Relaxed structures from a DFT study of interstitial N in HfO2 (P21/c)

They can include metastable forms and reference structures, such as a clean host or a free molecule. Learned potentials proposed many of the starting structures, and made any amorphous part.

A periodic cell (Hf24NO48, charge +2, net moment 1 μB), relaxed in DD-RSH-CAM:
73
Lattice="5.9776 -5.1817 -5.2301 5.9776 5.1817 -5.2301 3.3847 0 10.4407" pbc="T T T"
O 8.505 0.964 -7.056
Hf 10.21 -0.189 -6.766
Hf 7.239 -2.664 -6.245
O 9.039 -1.75 -6.07
O 10.853 1.291 -5.349
O 6.217 -1.244 -5.121
O 11.334 -1.239 -5.123
O 6.129 3.86 -5.1
O 8.1 1.756 -4.521
O 7.99 -3.311 -4.351
Hf 9.774 -2.37 -4.142
Hf 9.828 2.762 -4.067
Hf 6.975 0.245 -3.746
Hf 12.01 0.195 -3.702
O 8.667 -0.801 -3.451
O 5.335 -3.859 -2.733
O 5.353 1.328 -2.745
O 10.45 1.334 -2.72
O 5.91 -1.352 -2.535
O 10.901 -1.338 -2.484
O 5.777 3.857 -2.502
O 7.643 -4.345 -1.849
O 7.631 0.896 -1.849
O 12.762 0.89 -1.839
Hf 4.547 -0.185 -1.616
Hf 9.338 -0.216 -1.515
Hf 14.43 -0.225 -1.521
O 2.513 0.671 -1.514
Hf 6.51 -2.868 -1.1
Hf 6.484 2.437 -1.084
O 8.176 -1.724 -0.797
O 2.836 -1.349 -0.786
O 8.184 3.479 -0.778
N 2.212 -0.192 -0.539
O 4.929 1.265 -0.141
O 10.007 1.253 -0.116
O 5.299 -1.283 0.055
O 10.462 -1.269 0.131
O 7.219 -3.503 0.773
O 7.2 1.714 0.786
O 12.311 1.713 0.782
Hf 8.919 -2.391 1.092
Hf 8.891 2.796 1.077
Hf 0.949 0.197 1.478
Hf 6.018 0.223 1.518
Hf 11.122 0.222 1.517
O 2.625 -0.946 1.849
O 7.7 -0.905 1.813
O 12.817 -0.859 1.825
O 7.737 4.297 1.835
O 9.705 -3.848 2.519
O 4.444 1.324 2.47
O 9.533 1.327 2.496
O 4.946 -1.345 2.716
O 10.005 -1.297 2.73
O 10.04 3.841 2.722
O 6.73 0.884 3.398
Hf 3.378 -0.217 3.682
Hf 8.413 -0.217 3.68
Hf 5.601 -2.82 4.144
Hf 10.555 2.311 4.102
Hf 5.56 2.383 4.148
O 7.289 -1.709 4.459
O 7.255 3.464 4.452
O 9.13 -3.92 5.094
O 4.026 1.237 5.109
O 9.119 1.233 5.097
O 4.509 -1.268 5.334
O 6.306 1.679 6.104
Hf 8.042 -2.408 6.308
Hf 7.994 2.828 6.328
Hf 5.133 0.138 6.689
O 6.907 -0.878 7.119

A periodic cell (Hf24NO48, charge +1), relaxed in DD-RSH-CAM:
73
Lattice="5.9776 -5.1817 -5.2301 5.9776 5.1817 -5.2301 3.3847 0 10.4407" pbc="T T T"
O 8.502 0.945 -7.063
Hf 10.216 -0.187 -6.781
Hf 7.257 -2.711 -6.267
O 9.046 -1.751 -6.076
O 10.852 1.305 -5.372
O 6.219 -1.252 -5.121
O 11.332 -1.213 -5.127
O 6.155 3.877 -5.117
O 8.08 1.716 -4.51
O 7.986 -3.293 -4.362
Hf 9.777 -2.36 -4.149
Hf 9.807 2.761 -4.097
Hf 6.927 0.228 -3.716
Hf 12.011 0.208 -3.709
O 8.643 -0.814 -3.436
O 5.344 -3.865 -2.751
O 5.335 1.337 -2.729
O 10.448 1.334 -2.737
O 5.855 -1.34 -2.503
O 10.898 -1.339 -2.49
O 5.78 3.857 -2.511
O 7.657 -4.32 -1.869
O 7.643 0.915 -1.848
O 12.754 0.891 -1.839
O 2.423 0.65 -1.603
Hf 9.336 -0.213 -1.524
Hf 14.437 -0.22 -1.528
Hf 4.412 -0.142 -1.535
Hf 6.491 -2.847 -1.128
Hf 6.487 2.437 -1.093
O 8.164 -1.708 -0.801
O 2.83 -1.507 -0.825
O 8.173 3.506 -0.745
N 2.594 -0.182 -0.391
O 4.969 1.329 -0.133
O 10.009 1.26 -0.123
O 5.296 -1.254 0.092
O 10.457 -1.263 0.124
O 7.209 -3.496 0.758
O 7.22 1.704 0.791
O 12.313 1.714 0.784
Hf 8.911 -2.386 1.081
Hf 8.893 2.801 1.085
Hf 0.999 0.187 1.442
Hf 6.016 0.227 1.515
Hf 11.124 0.224 1.515
O 7.699 -0.906 1.82
O 12.82 -0.861 1.815
O 7.719 4.295 1.837
O 2.594 -1.013 1.907
O 9.644 -3.845 2.495
O 4.44 1.322 2.463
O 9.536 1.314 2.495
O 4.939 -1.342 2.725
O 10.011 -1.309 2.729
O 10.008 3.829 2.711
O 6.731 0.88 3.407
Hf 3.377 -0.219 3.693
Hf 8.422 -0.226 3.686
Hf 5.601 -2.813 4.144
Hf 10.562 2.314 4.108
Hf 5.565 2.382 4.152
O 7.262 3.465 4.449
O 7.296 -1.718 4.452
O 9.142 -3.927 5.081
O 4.026 1.244 5.105
O 9.099 1.233 5.108
O 4.512 -1.266 5.343
O 6.295 1.703 6.103
Hf 8.049 -2.392 6.324
Hf 8.008 2.824 6.327
Hf 5.141 0.142 6.722
O 6.9 -0.867 7.082

A periodic cell (Hf24NO48, net moment 1 μB), relaxed in DD-RSH-CAM:
73
Lattice="5.9776 -5.1817 -5.2301 5.9776 5.1817 -5.2301 3.3847 0 10.4407" pbc="T T T"
O 8.515 0.889 -7.051
Hf 10.211 -0.228 -6.753
Hf 7.357 -2.84 -6.334
Hf 7.313 2.354 -6.283
O 9.058 -1.753 -6.032
O 10.872 1.239 -5.348
O 6.308 -1.326 -5.137
O 11.334 -1.289 -5.101
O 6.214 3.887 -5.08
O 8.095 -3.533 -4.455
O 8.06 1.662 -4.418
Hf 9.768 -2.397 -4.126
Hf 9.766 2.766 -4.115
Hf 6.848 0.174 -3.69
Hf 12.006 0.18 -3.709
O 8.567 -0.924 -3.393
O 5.362 -3.879 -2.734
O 5.3 1.312 -2.697
O 10.431 1.294 -2.727
O 10.89 -1.356 -2.498
O 5.74 -1.346 -2.479
O 5.797 3.823 -2.475
O 2.565 0.819 -1.854
O 7.648 -4.327 -1.811
O 7.612 0.849 -1.811
O 12.727 0.804 -1.844
Hf 14.449 -0.252 -1.537
Hf 9.328 -0.233 -1.526
Hf 4.262 -0.239 -1.416
Hf 6.464 -2.837 -1.083
Hf 6.459 2.359 -1.068
O 8.153 -1.734 -0.79
O 8.172 3.436 -0.78
O 3.026 -1.698 -0.698
O 4.9 1.219 -0.083
O 9.997 1.245 -0.113
O 5.364 -1.282 0.149
O 10.447 -1.254 0.097
O 12.356 1.624 0.714
O 7.194 -3.479 0.801
O 7.191 1.702 0.824
Hf 8.91 -2.385 1.089
Hf 8.918 2.775 1.097
Hf 0.93 0.165 1.544
Hf 11.141 0.199 1.518
Hf 6.035 0.192 1.569
O 7.756 -0.871 1.816
O 12.873 -0.857 1.814
O 7.737 4.285 1.802
O 2.618 -0.93 1.867
O 9.578 -3.858 2.499
O 4.461 1.309 2.512
O 9.578 1.303 2.507
O 4.933 -1.366 2.741
O 10.064 -1.354 2.713
O 10.004 3.826 2.744
O 6.753 0.82 3.472
Hf 8.486 -0.264 3.718
Hf 3.376 -0.248 3.719
Hf 5.601 -2.861 4.121
Hf 5.582 2.374 4.155
O 7.384 -1.887 4.299
O 7.316 3.423 4.416
O 9.175 -3.971 5.097
O 4.006 1.228 5.119
O 9.139 1.225 5.119
O 4.516 -1.285 5.352
O 6.196 1.896 6.086
Hf 8.116 -2.475 6.226
N 7.182 -0.469 6.342
Hf 8.016 2.785 6.327
Hf 5.136 0.224 6.731
O 6.619 -1.329 7.27

A periodic cell (Hf24NO48, charge -1), relaxed in DD-RSH-CAM:
73
Lattice="5.9776 -5.1817 -5.2301 5.9776 5.1817 -5.2301 3.3847 0 10.4407" pbc="T T T"
O 8.523 1.033 -7.155
Hf 10.178 -0.191 -6.781
O 9.484 -2.277 -6.444
Hf 7.348 -2.781 -6.293
Hf 7.288 2.373 -6.305
N 8.71 -1.234 -5.726
O 10.856 1.255 -5.34
O 6.124 -1.253 -5.062
O 11.35 -1.255 -5.097
O 6.191 3.931 -5.102
O 8.087 -3.503 -4.465
O 8.047 1.661 -4.442
Hf 9.729 -2.321 -4.193
Hf 9.738 2.79 -4.126
Hf 6.854 0.199 -3.663
Hf 11.975 0.212 -3.692
O 8.491 -0.953 -3.24
O 5.314 -3.835 -2.733
O 5.29 1.327 -2.715
O 10.405 1.326 -2.723
O 10.872 -1.318 -2.492
O 5.802 3.865 -2.519
O 5.736 -1.329 -2.449
O 7.613 -4.278 -1.828
O 2.396 0.732 -1.783
O 7.606 0.916 -1.806
O 12.72 0.884 -1.821
Hf 4.175 -0.225 -1.492
Hf 9.294 -0.224 -1.497
Hf 14.435 -0.201 -1.523
Hf 6.427 -2.797 -1.062
Hf 6.396 2.386 -1.068
O 8.122 3.483 -0.779
O 3.018 -1.718 -0.748
O 8.108 -1.686 -0.722
O 4.929 1.173 -0.069
O 9.968 1.27 -0.103
O 10.439 -1.254 0.12
O 5.325 -1.299 0.158
O 12.285 1.71 0.741
O 7.179 -3.481 0.806
O 7.176 1.715 0.816
Hf 8.88 -2.372 1.112
Hf 8.864 2.808 1.09
Hf 0.892 0.216 1.526
Hf 5.983 0.212 1.549
Hf 11.099 0.245 1.521
O 2.586 -0.893 1.839
O 12.821 -0.825 1.778
O 7.701 4.307 1.835
O 7.693 -0.886 1.85
O 9.531 -3.847 2.487
O 4.435 1.337 2.526
O 9.523 1.325 2.504
O 4.886 -1.332 2.747
O 10.011 -1.321 2.728
O 9.991 3.831 2.728
O 6.739 0.885 3.432
Hf 3.331 -0.199 3.708
Hf 8.442 -0.215 3.717
Hf 5.555 -2.804 4.138
Hf 5.552 2.383 4.144
O 7.249 -1.706 4.428
O 7.273 3.469 4.439
O 9.134 -3.91 5.103
O 3.993 1.267 5.118
O 9.111 1.266 5.115
O 4.455 -1.255 5.349
O 6.29 1.728 6.052
Hf 8.002 -2.378 6.313
Hf 8.004 2.818 6.33
Hf 5.12 0.204 6.765
O 6.832 -0.889 7.047

A periodic cell (Hf24NO48, charge -2, net moment 1 μB), relaxed in DD-RSH-CAM:
73
Lattice="5.9776 -5.1817 -5.2301 5.9776 5.1817 -5.2301 3.3847 0 10.4407" pbc="T T T"
O 8.517 1.008 -7.146
Hf 10.133 -0.181 -6.663
Hf 7.319 -2.857 -6.347
O 9.157 -1.996 -6.266
Hf 7.318 2.413 -6.302
O 10.97 1.353 -5.386
O 6.23 -1.308 -5.109
O 11.457 -1.291 -5.141
O 6.203 3.944 -5.115
N 8.988 -0.311 -4.868
O 8.061 -3.512 -4.516
O 7.986 1.905 -4.369
Hf 9.682 -2.263 -4.198
Hf 9.777 2.838 -4.153
Hf 4.684 2.8 -4.093
Hf 7.171 0.081 -3.775
Hf 11.975 0.222 -3.758
O 8.295 -1.458 -2.874
O 5.355 -3.827 -2.751
O 10.434 1.35 -2.766
O 5.312 1.349 -2.711
O 5.724 -1.319 -2.485
O 10.884 -1.269 -2.504
O 5.823 3.859 -2.513
O 7.714 0.887 -1.91
O 12.75 0.902 -1.865
O 7.669 -4.255 -1.832
O 2.468 0.789 -1.839
Hf 9.332 -0.276 -1.471
Hf 4.251 -0.179 -1.539
Hf 14.428 -0.224 -1.541
Hf 6.535 -2.732 -1.118
Hf 6.449 2.369 -1.138
O 3.062 -1.687 -0.791
O 8.191 3.467 -0.826
O 8.071 -1.525 -0.498
O 4.92 1.261 -0.112
O 10.033 1.256 -0.133
O 10.478 -1.271 0.127
O 5.36 -1.217 0.132
O 7.256 1.652 0.729
O 12.334 1.703 0.73
O 7.255 -3.505 0.786
Hf 8.9 2.803 1.061
Hf 8.892 -2.349 1.156
Hf 0.892 0.224 1.535
Hf 6.019 0.249 1.526
Hf 11.166 0.242 1.509
O 12.852 -0.858 1.806
O 2.653 -0.813 1.816
O 7.707 4.273 1.817
O 7.688 -0.909 1.936
O 9.57 -3.862 2.498
O 9.56 1.327 2.459
O 4.497 1.368 2.506
O 4.93 -1.312 2.737
O 10.05 -1.322 2.741
O 10.014 3.845 2.718
O 6.796 0.932 3.403
Hf 3.369 -0.187 3.69
Hf 8.485 -0.198 3.722
Hf 5.6 -2.801 4.114
Hf 5.589 2.386 4.135
O 7.283 3.487 4.445
O 7.285 -1.68 4.452
O 9.112 -3.938 5.084
O 4.03 1.275 5.106
O 9.169 1.259 5.075
O 4.492 -1.259 5.339
O 6.34 1.709 6.017
Hf 8.051 -2.366 6.318
Hf 5.165 0.201 6.733
O 6.841 -0.896 7.022

A periodic cell (Hf24NO48, charge -3), relaxed in DD-RSH-CAM:
73
Lattice="5.9776 -5.1817 -5.2301 5.9776 5.1817 -5.2301 3.3847 0 10.4407" pbc="T T T"
O 8.423 0.627 -7.026
Hf 10.28 -0.215 -6.847
Hf 7.699 2.468 -6.434
Hf 7.336 -2.854 -6.344
O 9.094 -1.833 -6.08
O 10.879 1.194 -5.337
O 6.278 -1.321 -5.142
O 11.385 -1.315 -5.146
O 6.192 3.875 -5.146
O 8.171 1.668 -4.554
O 8.128 -3.551 -4.487
Hf 9.796 -2.435 -4.218
Hf 9.799 2.828 -4.097
Hf 4.61 -2.452 -4.005
Hf 6.893 0.182 -3.785
Hf 12.029 0.162 -3.743
O 8.641 -0.915 -3.476
N 5.445 -3.982 -2.771
O 5.372 1.29 -2.766
O 10.494 1.295 -2.746
O 10.925 -1.373 -2.543
O 5.903 -1.311 -2.532
O 5.821 3.732 -2.527
O 3.515 -2.312 -2.13
O 12.782 0.808 -1.863
O 2.536 0.864 -1.941
O 7.707 0.893 -1.913
O 7.764 -4.294 -1.837
Hf 4.15 -0.375 -1.632
Hf 9.35 -0.261 -1.582
Hf 6.42 -2.886 -1.184
Hf 6.465 2.302 -1.125
O 8.17 -1.732 -0.838
O 8.154 3.439 -0.712
O 2.795 -1.172 -0.279
O 4.95 1.17 -0.161
O 10.01 1.206 -0.176
O 5.362 -1.363 0.093
O 10.474 -1.303 0.061
O 7.23 -3.546 0.742
O 12.29 1.637 0.742
O 7.238 1.627 0.771
Hf 8.902 -2.422 1.03
Hf 8.947 2.739 1.078
Hf 0.97 0.136 1.491
Hf 11.147 0.124 1.5
Hf 6.045 0.152 1.48
O 12.877 -0.935 1.735
O 7.747 -0.936 1.788
O 7.763 4.235 1.803
O 2.554 -1.108 2.091
O 9.572 -3.889 2.423
O 4.503 1.279 2.44
O 9.601 1.275 2.427
O 4.977 -1.365 2.718
O 10.039 -1.404 2.677
O 10.115 3.84 2.668
O 6.787 0.812 3.389
Hf 3.373 -0.29 3.732
Hf 8.522 -0.261 3.712
Hf 8.542 4.911 3.67
Hf 5.655 -2.872 4.112
Hf 5.626 2.347 4.076
O 7.323 3.418 4.342
O 7.356 -1.817 4.368
O 9.195 -3.979 5.024
O 4.064 1.226 5.069
O 9.16 1.195 5.084
O 4.53 -1.316 5.316
O 6.302 1.8 5.957
Hf 8.105 2.738 6.246
Hf 5.213 0.227 6.649
O 7.04 -0.593 6.703

A periodic cell (Hf24NO48, charge -1), relaxed in HSE06:
73
Lattice="5.9776 -5.1817 -5.2301 5.9776 5.1817 -5.2301 3.3847 0 10.4407" pbc="T T T"
O 8.472 0.895 -7.04
Hf 10.177 -0.202 -6.745
Hf 7.256 -2.799 -6.293
Hf 7.287 2.381 -6.286
O 8.991 -1.708 -6.015
O 10.824 1.265 -5.331
O 6.246 -1.252 -5.097
O 11.307 -1.253 -5.108
O 6.199 3.885 -5.068
O 8.033 -3.458 -4.395
O 8.037 1.711 -4.405
Hf 9.731 -2.372 -4.133
Hf 9.749 2.813 -4.109
Hf 6.857 0.215 -3.686
Hf 11.957 0.207 -3.689
O 8.571 -0.865 -3.4
O 5.288 -3.842 -2.696
O 5.281 1.326 -2.713
O 10.387 1.338 -2.73
O 10.863 -1.353 -2.499
O 5.768 -1.321 -2.49
O 5.759 3.848 -2.479
O 7.597 -4.306 -1.778
O 12.615 0.722 -1.782
O 2.488 0.906 -1.786
O 7.6 0.874 -1.802
Hf 4.186 -0.228 -1.49
Hf 9.326 -0.204 -1.515
Hf 14.405 -0.227 -1.503
Hf 6.412 -2.801 -1.08
Hf 6.414 2.375 -1.087
O 8.143 -1.722 -0.796
O 8.12 3.466 -0.808
O 3.001 -1.695 -0.726
O 4.844 1.269 -0.094
O 9.99 1.273 -0.118
O 5.336 -1.253 0.124
O 10.449 -1.25 0.113
O 7.148 -3.445 0.841
O 7.166 1.721 0.759
O 12.333 1.686 0.763
Hf 8.872 -2.362 1.107
Hf 8.87 2.806 1.09
Hf 5.981 0.248 1.525
Hf 11.115 0.219 1.512
Hf 0.867 0.214 1.558
O 2.586 -0.877 1.846
O 12.818 -0.885 1.814
O 7.714 -0.814 1.77
O 7.701 4.302 1.812
O 9.529 -3.856 2.505
O 4.4 1.327 2.514
O 9.554 1.348 2.487
O 4.909 -1.321 2.733
O 10.061 -1.319 2.695
O 9.993 3.85 2.765
O 6.79 1.028 3.3
Hf 3.333 -0.217 3.725
Hf 8.453 -0.193 3.665
O 7.761 -2.282 3.986
Hf 5.553 2.371 4.143
Hf 5.619 -2.78 4.155
O 7.272 3.454 4.458
N 6.983 -1.233 4.716
O 3.988 1.264 5.126
O 9.118 1.252 5.111
O 9.169 -4.012 5.154
O 4.405 -1.254 5.382
O 6.314 1.668 6.016
Hf 8.006 -2.317 6.25
Hf 8.013 2.792 6.322
Hf 5.121 0.2 6.785
O 6.767 -0.948 7.199

A periodic cell (Hf24NO48, charge -1), relaxed in DD-RSH-CAM:
73
Lattice="5.9776 -5.1817 -5.2301 5.9776 5.1817 -5.2301 3.3847 0 10.4407" pbc="T T T"
O 8.481 0.904 -7.053
Hf 10.176 -0.202 -6.741
Hf 7.259 -2.795 -6.295
Hf 7.288 2.381 -6.288
O 8.984 -1.698 -6
O 10.836 1.268 -5.335
O 6.237 -1.256 -5.093
O 11.298 -1.257 -5.103
O 6.189 3.882 -5.066
O 8.04 -3.47 -4.41
O 8.046 1.7 -4.42
Hf 9.729 -2.375 -4.133
Hf 9.747 2.81 -4.109
Hf 6.86 0.212 -3.688
Hf 11.962 0.203 -3.691
O 8.564 -0.876 -3.387
O 5.297 -3.845 -2.699
O 5.291 1.325 -2.718
O 10.398 1.334 -2.735
O 5.757 -1.319 -2.487
O 10.854 -1.35 -2.498
O 5.75 3.851 -2.477
O 7.602 -4.295 -1.793
O 12.623 0.733 -1.795
O 2.495 0.916 -1.8
O 7.608 0.885 -1.818
Hf 4.184 -0.224 -1.489
Hf 9.324 -0.202 -1.516
Hf 14.404 -0.227 -1.505
Hf 6.415 -2.798 -1.08
Hf 6.418 2.377 -1.088
O 8.136 -1.71 -0.781
O 8.113 3.476 -0.794
O 2.993 -1.686 -0.713
O 4.856 1.271 -0.097
O 10 1.276 -0.124
O 5.324 -1.256 0.127
O 10.439 -1.249 0.116
O 7.173 1.708 0.745
O 7.155 -3.454 0.828
O 12.336 1.678 0.753
Hf 8.872 -2.364 1.108
Hf 8.867 2.803 1.091
Hf 5.982 0.245 1.525
Hf 11.113 0.217 1.513
Hf 0.87 0.21 1.556
O 12.812 -0.893 1.828
O 7.705 -0.826 1.785
O 7.696 4.291 1.825
O 2.58 -0.888 1.86
O 9.537 -3.856 2.503
O 4.411 1.323 2.51
O 9.565 1.348 2.482
O 4.898 -1.322 2.74
O 10.05 -1.316 2.7
O 9.987 3.854 2.768
O 6.793 1.033 3.291
Hf 3.329 -0.213 3.726
Hf 8.452 -0.189 3.664
O 7.753 -2.272 4.002
Hf 5.554 2.374 4.141
Hf 5.623 -2.781 4.154
O 7.264 3.465 4.472
N 6.983 -1.232 4.722
O 9.18 -4.01 5.148
O 3.998 1.268 5.122
O 9.126 1.254 5.107
O 4.395 -1.251 5.386
O 6.32 1.661 6.002
Hf 8.003 -2.321 6.252
Hf 8.012 2.79 6.323
Hf 5.121 0.204 6.785
O 6.761 -0.954 7.207

A periodic cell (Hf24NO48, charge +2, atomic moments summing to 0.8 μB), relaxed in r2SCAN:
73
Lattice="5.9776 -5.1817 -5.2301 5.9776 5.1817 -5.2301 3.3847 0 10.4407" pbc="T T T"
O 8.461 0.943 -7.08
Hf 10.135 -0.196 -6.714
Hf 7.289 -2.813 -6.323
O 9.081 -1.879 -6.132
O 10.927 1.321 -5.366
O 6.181 -1.263 -5.096
O 11.325 -1.254 -5.117
O 6.229 3.892 -5.115
N 8.869 0.181 -4.729
O 8.236 1.379 -4.454
O 8.019 -3.415 -4.373
Hf 9.829 -2.521 -4.215
O 8.585 -0.689 -3.717
Hf 11.998 0.226 -3.735
Hf 6.545 0.191 -3.623
O 5.307 -3.851 -2.735
O 10.397 1.342 -2.748
O 5.176 1.358 -2.704
O 5.752 -1.332 -2.495
O 10.765 -1.338 -2.54
O 5.773 3.855 -2.505
O 7.566 0.867 -1.901
O 7.631 -4.338 -1.829
O 2.419 0.791 -1.768
O 12.703 0.866 -1.84
Hf 14.423 -0.199 -1.553
Hf 4.121 -0.248 -1.495
Hf 9.35 -0.146 -1.486
Hf 6.48 -2.83 -1.122
Hf 6.429 2.406 -1.105
O 8.175 -1.692 -0.911
O 8.153 3.45 -0.829
O 2.999 -1.762 -0.736
O 4.861 1.242 -0.116
O 9.955 1.264 -0.127
O 5.372 -1.231 0.103
O 10.467 -1.235 0.093
O 7.212 -3.449 0.775
O 7.173 1.728 0.766
O 12.263 1.72 0.768
Hf 8.919 -2.38 1.058
Hf 3.925 -2.308 1.096
Hf 8.877 2.822 1.06
Hf 0.876 0.191 1.534
Hf 6.062 0.217 1.522
Hf 11.094 0.223 1.517
O 2.594 -0.954 1.803
O 7.756 -0.866 1.788
O 12.817 -0.822 1.804
O 7.701 4.307 1.793
O 9.538 -3.838 2.466
O 4.457 1.293 2.474
O 9.515 1.348 2.488
O 4.959 -1.332 2.706
O 10.047 -1.326 2.732
O 10.015 3.847 2.694
O 6.767 0.888 3.411
Hf 3.361 -0.227 3.688
Hf 8.463 -0.224 3.687
Hf 10.618 2.417 4.047
Hf 5.582 -2.799 4.128
Hf 5.556 2.385 4.114
O 7.289 -1.731 4.396
O 7.268 3.485 4.413
O 9.105 -3.947 5.1
O 4.002 1.267 5.077
O 9.161 1.278 5.145
O 4.481 -1.251 5.32
O 6.289 1.739 6.024
Hf 7.997 -2.433 6.29
Hf 7.968 2.871 6.309
Hf 5.132 0.22 6.724
O 6.854 -0.88 7.033

A periodic cell (Hf24NO48, atomic moments summing to 0.8 μB), relaxed in r2SCAN:
73
Lattice="5.9776 -5.1817 -5.2301 5.9776 5.1817 -5.2301 3.3847 0 10.4407" pbc="T T T"
O 8.731 1.352 -7.299
Hf 10.197 -0.218 -6.746
N 8.154 0.472 -6.38
Hf 7.319 -2.792 -6.346
Hf 7.219 2.478 -6.243
O 9.139 -1.897 -6.111
O 10.812 1.287 -5.369
O 6.213 -1.224 -5.14
O 11.34 -1.225 -5.139
O 6.174 3.972 -5.114
O 8.017 -3.412 -4.418
O 7.962 1.882 -4.315
Hf 9.76 -2.372 -4.171
Hf 9.749 2.866 -4.139
Hf 11.961 0.249 -3.739
Hf 6.853 0.262 -3.736
O 8.594 -0.81 -3.504
O 5.33 -3.822 -2.764
O 10.395 1.368 -2.76
O 5.266 1.353 -2.732
O 5.775 -1.305 -2.529
O 10.89 -1.31 -2.532
O 5.77 3.855 -2.519
O 12.714 0.916 -1.872
O 7.597 -4.3 -1.803
O 2.46 0.844 -1.817
O 7.578 0.862 -1.821
Hf 9.308 -0.193 -1.585
Hf 14.412 -0.167 -1.562
Hf 4.205 -0.201 -1.538
Hf 6.42 -2.779 -1.12
Hf 6.423 2.385 -1.111
O 8.157 -1.715 -0.86
O 8.153 3.467 -0.838
O 2.994 -1.634 -0.746
O 9.962 1.28 -0.166
O 4.88 1.252 -0.115
O 5.358 -1.243 0.092
O 10.45 -1.219 0.063
O 12.309 1.707 0.69
O 7.159 -3.426 0.776
O 7.177 1.748 0.786
Hf 8.881 -2.36 1.049
Hf 8.879 2.839 1.062
Hf 11.071 0.24 1.4
Hf 6.01 0.237 1.506
Hf 0.887 0.252 1.52
O 2.619 -0.796 1.809
O 7.737 -0.835 1.774
O 12.779 -0.809 1.824
O 7.699 4.338 1.775
O 9.532 -3.822 2.457
O 9.587 1.349 2.464
O 4.439 1.357 2.481
O 4.922 -1.297 2.706
O 10.046 -1.321 2.675
O 9.986 3.878 2.713
O 6.766 0.913 3.391
Hf 3.338 -0.185 3.69
Hf 8.494 -0.177 3.673
Hf 5.57 -2.772 4.096
Hf 5.569 2.395 4.107
O 7.288 -1.675 4.381
O 7.254 3.52 4.423
O 9.116 -3.891 5.063
O 3.995 1.285 5.083
O 9.025 1.32 5.12
O 4.479 -1.238 5.327
O 6.274 1.764 6.03
Hf 8.031 -2.353 6.262
Hf 7.986 2.843 6.32
Hf 5.126 0.228 6.734
O 6.833 -0.879 7.016
